Relaxed structures: SrRu2Ga5

Shear strain was applied to SrRu2Ga5 between [010] and [100]. The strain is the decrease of the right angle between them, in hundredths of a radian. Indices refer to the conventional cell of the ordered crystal (Immm). Only the atoms relaxed in the strained cells.

SrRu2Ga5 (Immm), relaxed in r2SCAN:
{"group": "Immm", "cell": {"a": 3.98, "b": 7.113, "c": 10.507}, "sites": [["Ga", "2d", 0, 0.5, 0], ["Ga", "8l", 0, 0.1972, 0.3474], ["Ru", "4j", 0, 0.5, 0.229], ["Sr", "2a", 0, 0, 0]]}

SrRu2Ga5 (Immm), relaxed in HISS:
{"group": "Immm", "cell": {"a": 3.94, "b": 7.138, "c": 10.477}, "sites": [["Ga", "2d", 0, 0.5, 0], ["Ga", "8l", 0, 0.1975, 0.3451], ["Ru", "4j", 0, 0.5, 0.2288], ["Sr", "2a", 0, 0, 0]]}

SrRu2Ga5 (Immm), +1.5% shear strain between [010] and [100], relaxed in r2SCAN:
{"group": "C2/m", "cell": {"a": 8.1, "b": 10.507, "c": 3.98, "beta": 118.57}, "sites": [["Ga", "2d", 0, 0.5, 0.5], ["Ga", "8j", 0.1972, 0.3474, 0.1946], ["Ru", "4h", 0, 0.271, 0.5], ["Sr", "2a", 0, 0, 0]]}

SrRu2Ga5 (Immm), +1.5% shear strain between [010] and [100], relaxed in PBEsol:
{"group": "C2/m", "cell": {"a": 8.087, "b": 10.409, "c": 3.916, "beta": 118.09}, "sites": [["Ga", "2d", 0, 0.5, 0.5], ["Ga", "8j", 0.1978, 0.3495, 0.1952], ["Ru", "4h", 0, 0.2688, 0.5], ["Sr", "2a", 0, 0, 0]]}

SrRu2Ga5 (Immm), +1.5% shear strain between [010] and [100], relaxed in HSE06:
{"group": "C2/m", "cell": {"a": 8.151, "b": 10.508, "c": 3.953, "beta": 118.15}, "sites": [["Ga", "2d", 0, 0.5, 0.5], ["Ga", "8j", 0.1981, 0.3453, 0.1957], ["Ru", "4h", 0, 0.2711, 0.5], ["Sr", "2a", 0, 0, 0]]}

SrRu2Ga5 (Immm), +1.5% shear strain between [010] and [100], relaxed in HISS:
{"group": "C2/m", "cell": {"a": 8.101, "b": 10.478, "c": 3.94, "beta": 118.24}, "sites": [["Ga", "2d", 0, 0.5, 0.5], ["Ga", "8j", 0.1975, 0.3451, 0.1951], ["Ru", "4h", 0, 0.2713, 0.5], ["Sr", "2a", 0, 0, 0]]}

SrRu2Ga5 (Immm), +3% shear strain between [010] and [100], relaxed in r2SCAN:
{"group": "C2/m", "cell": {"a": 8.048, "b": 10.507, "c": 3.981, "beta": 117.91}, "sites": [["Ga", "2d", 0, 0.5, 0.5], ["Ga", "8j", 0.1971, 0.3473, 0.192], ["Ru", "4h", 0, 0.2711, 0.5], ["Sr", "2a", 0, 0, 0]]}

SrRu2Ga5 (Immm), +3% shear strain between [010] and [100], relaxed in PBEsol:
{"group": "C2/m", "cell": {"a": 8.036, "b": 10.409, "c": 3.916, "beta": 117.43}, "sites": [["Ga", "2d", 0, 0.5, 0.5], ["Ga", "8j", 0.1978, 0.3494, 0.1926], ["Ru", "4h", 0, 0.2688, 0.5], ["Sr", "2a", 0, 0, 0]]}

SrRu2Ga5 (Immm), +3% shear strain between [010] and [100], relaxed in HSE06:
{"group": "C2/m", "cell": {"a": 8.099, "b": 10.508, "c": 3.953, "beta": 117.48}, "sites": [["Ga", "2d", 0, 0.5, 0.5], ["Ga", "8j", 0.1981, 0.3453, 0.1933], ["Ru", "4h", 0, 0.2711, 0.5], ["Sr", "2a", 0, 0, 0]]}

SrRu2Ga5 (Immm), +3% shear strain between [010] and [100], relaxed in HISS:
{"group": "C2/m", "cell": {"a": 8.049, "b": 10.478, "c": 3.94, "beta": 117.57}, "sites": [["Ga", "2d", 0, 0.5, 0.5], ["Ga", "8j", 0.1975, 0.3451, 0.1927], ["Ru", "4h", 0, 0.2713, 0.5], ["Sr", "2a", 0, 0, 0]]}

SrRu2Ga5 (Immm), +4.5% shear strain between [010] and [100], relaxed in r2SCAN:
{"group": "C2/m", "cell": {"a": 7.996, "b": 10.507, "c": 3.981, "beta": 117.25}, "sites": [["Ga", "2d", 0, 0.5, 0.5], ["Ga", "8j", 0.1971, 0.3472, 0.1893], ["Ru", "4h", 0, 0.2711, 0.5], ["Sr", "2a", 0, 0, 0]]}

SrRu2Ga5 (Immm), +4.5% shear strain between [010] and [100], relaxed in PBEsol:
{"group": "C2/m", "cell": {"a": 7.985, "b": 10.409, "c": 3.916, "beta": 116.76}, "sites": [["Ga", "2d", 0, 0.5, 0.5], ["Ga", "8j", 0.1978, 0.3493, 0.19], ["Ru", "4h", 0, 0.2687, 0.5], ["Sr", "2a", 0, 0, 0]]}

SrRu2Ga5 (Immm), +4.5% shear strain between [010] and [100], relaxed in HSE06:
{"group": "C2/m", "cell": {"a": 8.048, "b": 10.508, "c": 3.954, "beta": 116.81}, "sites": [["Ga", "2d", 0, 0.5, 0.5], ["Ga", "8j", 0.198, 0.3453, 0.1909], ["Ru", "4h", 0, 0.2711, 0.5], ["Sr", "2a", 0, 0, 0]]}

SrRu2Ga5 (Immm), +4.5% shear strain between [010] and [100], relaxed in HISS:
{"group": "C2/m", "cell": {"a": 7.998, "b": 10.478, "c": 3.94, "beta": 116.91}, "sites": [["Ga", "2d", 0, 0.5, 0.5], ["Ga", "8j", 0.1975, 0.345, 0.1902], ["Ru", "4h", 0, 0.2713, 0.5], ["Sr", "2a", 0, 0, 0]]}
